Relaxed structures: Cu2AsBr

Films of Cu2AsBr with (11-20) faces were cut to different thicknesses. Each has the bulk's composition, and bare surfaces. The in-plane lattice was held at the bulk's, and all atoms relaxed.

The (11-20) surface of Cu2AsBr (P3m1), 3.5 Å film, relaxed in PBEsol (VASP):
8
Lattice="7.2301 0 0 0 6.1398 0 0 0 14.7718" pbc="T T F"
Br 1.092 3.324 6.053
Cu 3.241 3.326 6.95
As 4.848 1.793 7.39
Cu 7.074 1.789 7.388
As 4.848 4.863 7.382
Cu 7.074 4.859 7.384
Cu 3.241 0.256 7.821
Br 1.092 0.254 8.718

The (11-20) surface of Cu2AsBr (P3m1), 5.3 Å film, relaxed in PBEsol (VASP):
12
Lattice="7.2301 0 0 0 6.1398 0 0 0 16.5437" pbc="T T F"
Br 1.108 2.989 6.003
Cu 3.212 3.055 6.979
Cu 6.898 4.613 6.995
As 4.643 4.959 6.97
Br 1.093 0.097 8.272
Cu 3.52 0.628 8.272
Cu 0.16 2.392 8.272
As 5.038 2.49 8.272
Cu 6.898 4.613 9.549
Cu 3.212 3.055 9.565
As 4.643 4.959 9.574
Br 1.108 2.989 10.541

The (11-20) surface of Cu2AsBr (P3m1), 7.1 Å film, relaxed in PBEsol (VASP):
16
Lattice="7.2301 0 0 0 6.1398 0 0 0 18.3155" pbc="T T F"
Br 1.269 3.129 6.024
Cu 6.841 4.492 7.019
As 4.643 4.867 7.419
Cu 3.116 3.034 7.51
Cu 0.043 2.256 7.972
Cu 3.334 0.538 8.142
Br 1.022 0.051 8.178
As 5.013 2.099 8.409
As 5.013 5.169 9.907
Br 1.022 3.121 10.137
Cu 3.334 3.608 10.173
Cu 0.043 5.326 10.344
Cu 3.116 6.104 10.805
As 4.643 1.797 10.896
Cu 6.841 1.422 11.297
Br 1.269 0.059 12.292

The (11-20) surface of Cu2AsBr (P3m1), 8.9 Å film, relaxed in PBEsol (VASP):
20
Lattice="7.2301 0 0 0 6.1398 0 0 0 20.0874" pbc="T T F"
Br 1.065 3.135 6.064
Cu 3.12 3.397 7.093
As 4.673 5.102 7.151
Cu 6.845 4.56 7.398
As 4.818 2.154 8.032
Cu 7.093 2.186 8.077
Br 1.131 0.12 8.197
Cu 3.569 0.282 8.77
Cu 3.651 2.536 10.044
Br 1.184 3.07 10.044
As 4.771 4.709 10.044
Cu 7.043 5.12 10.044
Cu 3.569 0.282 11.317
Br 1.131 0.12 11.89
Cu 7.093 2.186 12.011
As 4.818 2.154 12.056
Cu 6.845 4.56 12.689
As 4.673 5.102 12.937
Cu 3.12 3.397 12.995
Br 1.065 3.135 14.024
